Relaxed structures: YSc2InN4

A uniaxial stress strained YSc2InN4 along [001]. Positive strain is tensile. The atoms and the rest of the lattice relaxed, so that the only stress is the imposed one.

YSc2InN4 (I-4m2), -1% uniaxial strain along [001], relaxed in PBEsol (VASP):
{"group": "I-4m2", "cell": {"a": 4.64, "c": 9.148}, "sites": [["In", "2c", 0, 0.5, 0.25], ["N", "4e", 0, 0, 0.2586], ["N", "4f", 0, 0.5, 0.5112], ["Sc", "2b", 0, 0, 0.5], ["Sc", "2d", 0, 0.5, 0.75], ["Y", "2a", 0, 0, 0]]}

YSc2InN4 (I-4m2), -1% uniaxial strain along [001], relaxed in LDA (CP2K):
{"group": "I-4m2", "cell": {"a": 4.602, "c": 9.077}, "sites": [["In", "2c", 0, 0.5, 0.25], ["N", "4e", 0, 0, 0.2588], ["N", "4f", 0, 0.5, 0.5121], ["Sc", "2b", 0, 0, 0.5], ["Sc", "2d", 0, 0.5, 0.75], ["Y", "2a", 0, 0, 0]]}

YSc2InN4 (I-4m2), -2% uniaxial strain along [001], relaxed in PBEsol (VASP):
{"group": "I-4m2", "cell": {"a": 4.653, "c": 9.056}, "sites": [["In", "2c", 0, 0.5, 0.25], ["N", "4e", 0, 0, 0.2586], ["N", "4f", 0, 0.5, 0.5104], ["Sc", "2b", 0, 0, 0.5], ["Sc", "2d", 0, 0.5, 0.75], ["Y", "2a", 0, 0, 0]]}

YSc2InN4 (I-4m2), -2% uniaxial strain along [001], relaxed in LDA (CP2K):
{"group": "I-4m2", "cell": {"a": 4.614, "c": 8.985}, "sites": [["In", "2c", 0, 0.5, 0.25], ["N", "4e", 0, 0, 0.2589], ["N", "4f", 0, 0.5, 0.5113], ["Sc", "2b", 0, 0, 0.5], ["Sc", "2d", 0, 0.5, 0.75], ["Y", "2a", 0, 0, 0]]}

YSc2InN4 (I-4m2), -3% uniaxial strain along [001], relaxed in PBEsol (VASP):
{"group": "I-4m2", "cell": {"a": 4.667, "c": 8.964}, "sites": [["In", "2c", 0, 0.5, 0.25], ["N", "4e", 0, 0, 0.2587], ["N", "4f", 0, 0.5, 0.5097], ["Sc", "2b", 0, 0, 0.5], ["Sc", "2d", 0, 0.5, 0.75], ["Y", "2a", 0, 0, 0]]}

YSc2InN4 (I-4m2), -3% uniaxial strain along [001], relaxed in LDA (CP2K):
{"group": "I-4m2", "cell": {"a": 4.627, "c": 8.893}, "sites": [["In", "2c", 0, 0.5, 0.25], ["N", "4e", 0, 0, 0.2589], ["N", "4f", 0, 0.5, 0.5105], ["Sc", "2b", 0, 0, 0.5], ["Sc", "2d", 0, 0.5, 0.75], ["Y", "2a", 0, 0, 0]]}

YSc2InN4 (I-4m2), -3% uniaxial strain along [001], other dimensions held, relaxed in PBEsol (VASP):
{"group": "I-4m2", "cell": {"a": 4.628, "c": 8.964}, "sites": [["In", "2c", 0, 0.5, 0.25], ["N", "4e", 0, 0, 0.2586], ["N", "4f", 0, 0.5, 0.51], ["Sc", "2b", 0, 0, 0.5], ["Sc", "2d", 0, 0.5, 0.75], ["Y", "2a", 0, 0, 0]]}

YSc2InN4 (I-4m2), -3% uniaxial strain along [001], other dimensions held, relaxed in LDA (CP2K):
{"group": "I-4m2", "cell": {"a": 4.59, "c": 8.893}, "sites": [["In", "2c", 0, 0.5, 0.25], ["N", "4e", 0, 0, 0.2589], ["N", "4f", 0, 0.5, 0.5109], ["Sc", "2b", 0, 0, 0.5], ["Sc", "2d", 0, 0.5, 0.75], ["Y", "2a", 0, 0, 0]]}
